Relaxed structures: HfZrTiS6

In HfZrTiS6, one S atom in 24 (site 1 of 6) was replaced by N or P. All runs used one cell of 36 atoms, in which the atoms and the lattice relaxed.

HfZrTiS6 (P3m1), relaxed in r2SCAN+D3(BJ):
{"group": "P3m1", "cell": {"a": 3.581, "c": 17.378}, "sites": [["Hf", "1a", 0, 0, 0.0032], ["S", "1b", "1/3", "2/3", 0.2569], ["S", "1b", "1/3", "2/3", 0.5781], ["S", "1b", "1/3", "2/3", 0.9194], ["S", "1c", "2/3", "1/3", 0.087], ["S", "1c", "2/3", "1/3", 0.41], ["S", "1c", "2/3", "1/3", 0.7486], ["Ti", "1a", 0, 0, 0.3334], ["Zr", "1a", 0, 0, 0.6634]]}

N substituting for S (site 1 of 6) in HfZrTiS6 (P3m1), 1 in 24, spin-polarized, relaxed in r2SCAN+D3(BJ):
{"group": "P3m1", "cell": {"a": 7.126, "c": 17.181}, "sites": [["Hf", "1c", "2/3", "1/3", 0.9971], ["Hf", "3d", 0.1667, 0.3333, 0.9964], ["N", "1a", 0, 0, 0.2903], ["S", "1a", 0, 0, 0.5873], ["S", "1a", 0, 0, 0.9109], ["S", "1b", "1/3", "2/3", 0.0812], ["S", "1b", "1/3", "2/3", 0.4197], ["S", "1b", "1/3", "2/3", 0.7426], ["S", "3d", 0.0011, 0.5005, 0.587], ["S", "3d", 0.3326, 0.1663, 0.0817], ["S", "3d", 0.334, 0.167, 0.7423], ["S", "3d", 0.3399, 0.17, 0.4251], ["S", "3d", 0.5003, 0.0005, 0.9112], ["S", "3d", 0.5007, 0.0013, 0.2491], ["Ti", "1c", "2/3", "1/3", 0.6632], ["Ti", "3d", 0.1664, 0.3329, 0.6648], ["Zr", "1c", "2/3", "1/3", 0.3369], ["Zr", "3d", 0.1561, 0.3123, 0.3326]]}

N substituting for S (site 1 of 6) in HfZrTiS6 (P3m1), 1 in 24, spin-polarized, relaxed in rVV10:
{"group": "P3m1", "cell": {"a": 7.202, "c": 17.188}, "sites": [["Hf", "1c", "2/3", "1/3", 0.9975], ["Hf", "3d", 0.1667, 0.3333, 0.9967], ["N", "1a", 0, 0, 0.2889], ["S", "1a", 0, 0, 0.5866], ["S", "1a", 0, 0, 0.9101], ["S", "1b", "1/3", "2/3", 0.0826], ["S", "1b", "1/3", "2/3", 0.42], ["S", "1b", "1/3", "2/3", 0.7438], ["S", "3d", 0.0018, 0.5009, 0.5863], ["S", "3d", 0.3326, 0.1663, 0.0831], ["S", "3d", 0.3345, 0.1672, 0.7436], ["S", "3d", 0.3399, 0.1699, 0.4254], ["S", "3d", 0.5003, 0.0006, 0.9104], ["S", "3d", 0.5007, 0.0013, 0.2477], ["Ti", "1c", "2/3", "1/3", 0.6592], ["Ti", "3d", 0.165, 0.3299, 0.6666], ["Zr", "1c", "2/3", "1/3", 0.3364], ["Zr", "3d", 0.1561, 0.3123, 0.3318]]}

P substituting for S (site 1 of 6) in HfZrTiS6 (P3m1), 1 in 24, spin-polarized, relaxed in r2SCAN+D3(BJ):
{"group": "P3m1", "cell": {"a": 7.158, "c": 17.209}, "sites": [["Hf", "1c", "2/3", "1/3", 0.9985], ["Hf", "3d", 0.1667, 0.3334, 0.9972], ["P", "1a", 0, 0, 0.247], ["S", "1a", 0, 0, 0.5892], ["S", "1a", 0, 0, 0.9124], ["S", "1b", "1/3", "2/3", 0.0816], ["S", "1b", "1/3", "2/3", 0.4233], ["S", "1b", "1/3", "2/3", 0.7436], ["S", "3d", 0.0002, 0.5001, 0.5889], ["S", "3d", 0.3317, 0.1659, 0.0823], ["S", "3d", 0.3336, 0.1668, 0.7434], ["S", "3d", 0.3349, 0.1675, 0.4233], ["S", "3d", 0.5006, 0.0012, 0.2502], ["S", "3d", 0.5006, 0.0012, 0.9129], ["Ti", "1c", "2/3", "1/3", 0.6665], ["Ti", "3d", 0.1668, 0.3336, 0.6659], ["Zr", "1c", "2/3", "1/3", 0.3356], ["Zr", "3d", 0.1655, 0.3309, 0.3366]]}

P substituting for S (site 1 of 6) in HfZrTiS6 (P3m1), 1 in 24, spin-polarized, relaxed in rVV10:
{"group": "P3m1", "cell": {"a": 7.233, "c": 17.226}, "sites": [["Hf", "1c", "2/3", "1/3", 0.9984], ["Hf", "3d", 0.1667, 0.3335, 0.9969], ["P", "1a", 0, 0, 0.2462], ["S", "1a", 0, 0, 0.5885], ["S", "1a", 0, 0, 0.911], ["S", "1b", "1/3", "2/3", 0.0824], ["S", "1b", "1/3", "2/3", 0.4243], ["S", "1b", "1/3", "2/3", 0.7447], ["S", "3d", 0.0002, 0.5001, 0.5882], ["S", "3d", 0.3316, 0.1658, 0.0831], ["S", "3d", 0.3336, 0.1668, 0.7445], ["S", "3d", 0.335, 0.1675, 0.4244], ["S", "3d", 0.5006, 0.0013, 0.2494], ["S", "3d", 0.5007, 0.0013, 0.9116], ["Ti", "1c", "2/3", "1/3", 0.6667], ["Ti", "3d", 0.1668, 0.3337, 0.6661], ["Zr", "1c", "2/3", "1/3", 0.3356], ["Zr", "3d", 0.1652, 0.3304, 0.3366]]}
